Computed properties of Al4Se3SCl4 (P3m1)

This crystal was modelled from AlSCl (P3m1) by replacing 75% of the S by Se in an ordered pattern.

VASP relaxed the cell in HSE06+D3, with PBE PAW potentials (Al, S, Cl, Se), a 370 eV cutoff, Gaussian smearing of 0.02 eV, 25% exact exchange screened at 0.2 1/Å, and energies, forces and stresses corrected to twice the k-points along each axis by r2SCAN's change. A copy was also relaxed with r2SCAN+D3(BJ) (our DFT code) and the machine-learned potential PET-OMAD-S+D3(BJ).

Computing times, on virtual CPUs of a shared AMD EPYC server
Method | k-points | One run
HSE06+D3 (VASP) | 2×2×2 | not given
r2SCAN+D3(BJ) (our DFT code) | 4×4×4 | 42 s on 1 CPU
rSCAN (GPAW) | 4×4×4 | not given
B3LYP (VASP) | 3×2×2 | not given
PET-OMAD-S+D3(BJ) | n/a | under 1 s on 1 CPU
One run is the wall time to compute the 12-atom cell from scratch, at fixed geometry with those k-points, plus any analysis of its bands, orbitals and charges, which differs between methods. Semilocal runs correct the energies, forces and stresses of HSE06+D3 (VASP) for a coarse k-mesh, and a single run's time leaves them out.

The formation energy's elemental references include the S8 molecule. HSE06+D3 (VASP): In tests on layered crystals, this functional mostly had a layer's own lattice within 1%, but put the layers 2 to 3% too far apart. The HSE06+D3 k-mesh is coarse, which can put its gap about 0.1 eV off.

Property | Method and value
Band gap (eV) | HSE06+D3 gives 4.68, r2SCAN+D3(BJ) gives 4.14
Formation energy (eV/atom) | r2SCAN+D3(BJ) gives −1.410, PET-OMAD-S+D3(BJ) gives −1.175
Volume per atom (Å³) | HSE06+D3 gives 25.98, r2SCAN+D3(BJ) gives 25.17, PET-OMAD-S+D3(BJ) gives 23.80
Bulk modulus (GPa) | PET-OMAD-S+D3(BJ) gives 27

In HSE06+D3 the gap is direct in this ordered cell; the valence edge is mainly Se p and Cl p.

At 0 K, HSE06+D3 finds no imaginary vibration at the zone centre.

The crystal is trigonal (P3m1). Its primitive cell in extended XYZ format, in Å:
12
Lattice="0 6.4315 0 6.4792 0 -3.7408 -6.4792 0 -3.7408" pbc="T T T"
Al -6.448 6.426 -3.741
Al -3.255 6.426 -1.897
Al -3.255 6.426 -5.584
Al 0 6.429 -3.741
Se -1.08 1.079 -1.869
Se 2.161 1.079 -3.741
Se -1.08 1.079 -5.612
S -4.319 0.899 -3.741
Cl -6.478 4.347 -3.741
Cl -3.24 4.347 -1.872
Cl -3.24 4.347 -5.61
Cl 0 4.35 -3.741